Relaxed structures: Li4AgCl5

A uniaxial stress strained Li4AgCl5 along [11-20]. Positive strain is tensile. Indices refer to the conventional cell of the ordered crystal (R-3m). On the cubic axes of the simpler crystal in which Li and Ag aren't told apart, [11-20] is of the type <110>. The atoms and the rest of the lattice relaxed, so that the only stress is the imposed one.

Li4AgCl5 (R-3m), relaxed in LDA (SIESTA):
{"group": "R-3m", "cell": {"a": 3.57, "c": 44.648}, "sites": [["Ag", "3a", 0, 0, 0], ["Cl", "3b", 0, 0, 0.5], ["Cl", "6c", 0, 0, 0.1025], ["Cl", "6c", 0, 0, 0.2946], ["Li", "6c", 0, 0, 0.1987], ["Li", "6c", 0, 0, 0.4038]]}

Li4AgCl5 (R-3m), -1% uniaxial strain along [11-20], relaxed in PBE (VASP):
{"group": "C2/m", "cell": {"a": 6.411, "b": 3.654, "c": 15.545, "beta": 98.01}, "sites": [["Ag", "2a", 0, 0, 0], ["Cl", "2d", 0, 0.5, 0.5], ["Cl", "4i", 0.1033, 0, 0.308], ["Cl", "4i", 0.2072, 0.5, 0.1171], ["Li", "4i", 0.0947, 0.5, 0.7881], ["Li", "4i", 0.1983, 0, 0.596]]}

Li4AgCl5 (R-3m), -1% uniaxial strain along [11-20], relaxed in LDA (SIESTA):
{"group": "C2/m", "cell": {"a": 6.198, "b": 3.534, "c": 15.065, "beta": 97.72}, "sites": [["Ag", "2a", 0, 0, 0], ["Cl", "2d", 0, 0.5, 0.5], ["Cl", "4i", 0.104, 0, 0.3077], ["Cl", "4i", 0.2084, 0.5, 0.1166], ["Li", "4i", 0.0945, 0.5, 0.7884], ["Li", "4i", 0.1982, 0, 0.5961]]}

Li4AgCl5 (R-3m), +1% uniaxial strain along [11-20], relaxed in PBE (VASP):
{"group": "C2/m", "cell": {"a": 6.373, "b": 3.728, "c": 15.461, "beta": 97.78}, "sites": [["Ag", "2a", 0, 0, 0], ["Cl", "2d", 0, 0.5, 0.5], ["Cl", "4i", 0.1019, 0, 0.3078], ["Cl", "4i", 0.204, 0.5, 0.1167], ["Li", "4i", 0.0976, 0.5, 0.7885], ["Li", "4i", 0.1989, 0, 0.5961]]}

Li4AgCl5 (R-3m), +1% uniaxial strain along [11-20], relaxed in LDA (SIESTA):
{"group": "C2/m", "cell": {"a": 6.169, "b": 3.605, "c": 14.985, "beta": 98.07}, "sites": [["Ag", "2a", 0, 0, 0], ["Cl", "2d", 0, 0.5, 0.5], ["Cl", "4i", 0.1012, 0, 0.3073], ["Cl", "4i", 0.2026, 0.5, 0.116], ["Li", "4i", 0.0984, 0.5, 0.789], ["Li", "4i", 0.1995, 0, 0.5963]]}

Li4AgCl5 (R-3m), +2% uniaxial strain along [11-20], relaxed in PBE (VASP):
{"group": "C2/m", "cell": {"a": 6.356, "b": 3.765, "c": 15.427, "beta": 97.78}, "sites": [["Ag", "2a", 0, 0, 0], ["Cl", "2d", 0, 0.5, 0.5], ["Cl", "4i", 0.1002, 0, 0.3076], ["Cl", "4i", 0.2004, 0.5, 0.1164], ["Li", "4i", 0.1001, 0.5, 0.7887], ["Li", "4i", 0.1999, 0, 0.5962]]}

Li4AgCl5 (R-3m), +2% uniaxial strain along [11-20], relaxed in LDA (SIESTA):
{"group": "C2/m", "cell": {"a": 6.154, "b": 3.641, "c": 14.947, "beta": 98.24}, "sites": [["Ag", "2a", 0, 0, 0], ["Cl", "2d", 0, 0.5, 0.5], ["Cl", "4i", 0.0998, 0, 0.3072], ["Cl", "4i", 0.1997, 0.5, 0.1157], ["Li", "4i", 0.1008, 0.5, 0.7892], ["Li", "4i", 0.2002, 0, 0.5964]]}

Li4AgCl5 (R-3m), +2% uniaxial strain along [11-20], other dimensions held, relaxed in PBE (VASP):
{"group": "C2/m", "cell": {"a": 6.393, "b": 3.765, "c": 15.501, "beta": 97.9}, "sites": [["Ag", "2a", 0, 0, 0], ["Cl", "2d", 0, 0.5, 0.5], ["Cl", "4i", 0.1008, 0, 0.3075], ["Cl", "4i", 0.201, 0.5, 0.116], ["Li", "4i", 0.0993, 0.5, 0.789], ["Li", "4i", 0.1994, 0, 0.5962]]}

Li4AgCl5 (R-3m), +2% uniaxial strain along [11-20], other dimensions held, relaxed in LDA (SIESTA):
{"group": "C2/m", "cell": {"a": 6.182, "b": 3.641, "c": 15.024, "beta": 97.88}, "sites": [["Ag", "2a", 0, 0, 0], ["Cl", "2d", 0, 0.5, 0.5], ["Cl", "4i", 0.1001, 0, 0.3069], ["Cl", "4i", 0.201, 0.5, 0.1152], ["Li", "4i", 0.0994, 0.5, 0.7896], ["Li", "4i", 0.1996, 0, 0.5965]]}
